Relaxed structures: UTl3

In UTl3, every U atom was replaced by Y, Sb or Er. Each began in the structure of UTl3, and the atoms and the lattice relaxed within its symmetry.

UTl3 (Pm-3m), spin-polarized, relaxed in PBEsol+U:
{"group": "Pm-3m", "cell": {"a": 4.654}, "sites": [["Tl", "3c", 0, 0.5, 0.5], ["U", "1a", 0, 0, 0]]}

UTl3 (Pm-3m), spin-polarized, relaxed in r2SCAN:
{"group": "Pm-3m", "cell": {"a": 4.758}, "sites": [["Tl", "3c", 0, 0.5, 0.5], ["U", "1a", 0, 0, 0]]}

YTl3 (Pm-3m), relaxed in PBEsol:
{"group": "Pm-3m", "cell": {"a": 4.675}, "sites": [["Tl", "3c", 0, 0.5, 0.5], ["Y", "1a", 0, 0, 0]]}

YTl3 (Pm-3m), relaxed in PBEsol+U:
{"group": "Pm-3m", "cell": {"a": 4.675}, "sites": [["Tl", "3c", 0, 0.5, 0.5], ["Y", "1a", 0, 0, 0]]}

SbTl3 (Pm-3m), unstable to distortion according to a learned potential, relaxed in PBEsol:
{"group": "Pm-3m", "cell": {"a": 4.856}, "sites": [["Sb", "1a", 0, 0, 0], ["Tl", "3c", 0, 0.5, 0.5]]}

SbTl3 (Pm-3m), unstable to distortion according to a learned potential, relaxed in PBEsol+U:
{"group": "Pm-3m", "cell": {"a": 4.856}, "sites": [["Sb", "1a", 0, 0, 0], ["Tl", "3c", 0, 0.5, 0.5]]}

SbTl3 (Pm-3m), unstable to distortion according to a learned potential, relaxed in r2SCAN:
{"group": "Pm-3m", "cell": {"a": 4.951}, "sites": [["Sb", "1a", 0, 0, 0], ["Tl", "3c", 0, 0.5, 0.5]]}

ErTl3 (Pm-3m), spin-polarized, relaxed in PBEsol:
{"group": "Pm-3m", "cell": {"a": 4.704}, "sites": [["Er", "1a", 0, 0, 0], ["Tl", "3c", 0, 0.5, 0.5]]}

ErTl3 (Pm-3m), spin-polarized, relaxed in PBEsol+U:
{"group": "Pm-3m", "cell": {"a": 4.725}, "sites": [["Er", "1a", 0, 0, 0], ["Tl", "3c", 0, 0.5, 0.5]]}

ErTl3 (Pm-3m), spin-polarized, relaxed in r2SCAN:
{"group": "Pm-3m", "cell": {"a": 4.754}, "sites": [["Er", "1a", 0, 0, 0], ["Tl", "3c", 0, 0.5, 0.5]]}

YTl3 (Pm-3m), held on the lattice of UTl3, relaxed in PBEsol:
{"group": "Pm-3m", "cell": {"a": 4.654}, "sites": [["Tl", "3c", 0, 0.5, 0.5], ["Y", "1a", 0, 0, 0]]}

YTl3 (Pm-3m), held on the lattice of UTl3, relaxed in PBEsol+U:
{"group": "Pm-3m", "cell": {"a": 4.654}, "sites": [["Tl", "3c", 0, 0.5, 0.5], ["Y", "1a", 0, 0, 0]]}

YTl3 (Pm-3m), held on the lattice of UTl3, relaxed in r2SCAN:
{"group": "Pm-3m", "cell": {"a": 4.758}, "sites": [["Tl", "3c", 0, 0.5, 0.5], ["Y", "1a", 0, 0, 0]]}
